Computed properties of Rb2PbGe2Te4 (C2/m)

This crystal was built from Cs2PbSn2Te4 (C2/m) by replacing Sn by Ge, then replacing Cs by Rb.

We optimised the atoms and lattice with plane-wave r2SCAN in VASP, keeping the symmetry. We then ran the hybrid HSE06 (VASP) on the result. For comparison we relaxed it with PBEsol (VASP) and the machine-learned potential SevenNet-0.

Computing times, on virtual CPUs of a shared AMD EPYC server
Method | k-points | One run
r2SCAN (VASP) | 7×3×7 | not given
r2SCAN (GPAW) | 7×3×7 | 15 min on 8 CPUs
PBEsol (VASP) | 7×3×7 | not given
HSE06 (VASP) | 4×2×4 | not given
SevenNet-0 | n/a | under 1 s on 1 CPU
One run is the wall time to compute the 9-atom cell from scratch, at fixed geometry with those k-points, plus any analysis of its bands, orbitals and charges, which differs between methods.

Spin-orbit coupling is left out of the properties listed below, though the crystal holds Pb and Te.

Band gap (eV): r2SCAN gives 0.81, HSE06 gives 1.07, PBEsol gives 0.64
Formation energy (eV/atom): r2SCAN gives −0.584, PBEsol gives −0.469, SevenNet-0 gives −0.529
Volume per atom (Å³): r2SCAN gives 35.58, PBEsol gives 33.91, SevenNet-0 gives 37.10
Harmonic-mean electron mass (m_e): r2SCAN gives 0.237, PBEsol gives 0.222

In r2SCAN the gap is indirect; the valence edge is mainly Te p.

At 0 K, SevenNet-0 finds a vibration that is very soft or unstable.

The crystal is monoclinic, C2/m (No. 12), with a = 18.211 Å, b = 4.283 Å, c = 9.276 Å, β = 117.7°. Its sites are Ge 4i (0.7059, 0, 0.049); Te 4i (0.1961, 0, 0.243), 4i (0.4490, 0, 0.203); Rb 4i (0.1171, 0, 0.540); Pb 2a (0, 0, 0).